Relaxed structures: NaN3

In NaN3, every Na atom was replaced by Li, K or Rb. Each began in the structure of NaN3, and the atoms and the lattice relaxed within its symmetry.

NaN3 (R-3m), relaxed in rMS-RPBEl (VASP):
{"group": "R-3m", "cell": {"a": 3.824, "c": 15.487}, "sites": [["N", "3a", 0, 0, 0], ["N", "6c", 0, 0, 0.0768], ["Na", "3b", 0, 0, 0.5]]}

LiN3 (R-3m), relaxed in PBEsol (VASP):
{"group": "R-3m", "cell": {"a": 3.244, "c": 14.285}, "sites": [["Li", "3b", 0, 0, 0.5], ["N", "3a", 0, 0, 0], ["N", "6c", 0, 0, 0.0827]]}

LiN3 (R-3m), relaxed in rMS-RPBEl (VASP):
{"group": "R-3m", "cell": {"a": 3.396, "c": 14.506}, "sites": [["Li", "3b", 0, 0, 0.5], ["N", "3a", 0, 0, 0], ["N", "6c", 0, 0, 0.0819]]}

RbN3 (R-3m), relaxed in PBEsol (VASP):
{"group": "R-3m", "cell": {"a": 4.403, "c": 16.497}, "sites": [["N", "3b", 0, 0, 0.5], ["N", "6c", 0, 0, 0.4281], ["Rb", "3a", 0, 0, 0]]}

RbN3 (R-3m), relaxed in LDA (GPAW):
{"group": "R-3m", "cell": {"a": 4.208, "c": 16.426}, "sites": [["N", "3a", 0, 0, 0], ["N", "6c", 0, 0, 0.0715], ["Rb", "3b", 0, 0, 0.5]]}

RbN3 (R-3m), relaxed in rMS-RPBEl (VASP):
{"group": "R-3m", "cell": {"a": 4.687, "c": 16.909}, "sites": [["N", "3a", 0, 0, 0], ["N", "6c", 0, 0, 0.0705], ["Rb", "3b", 0, 0, 0.5]]}
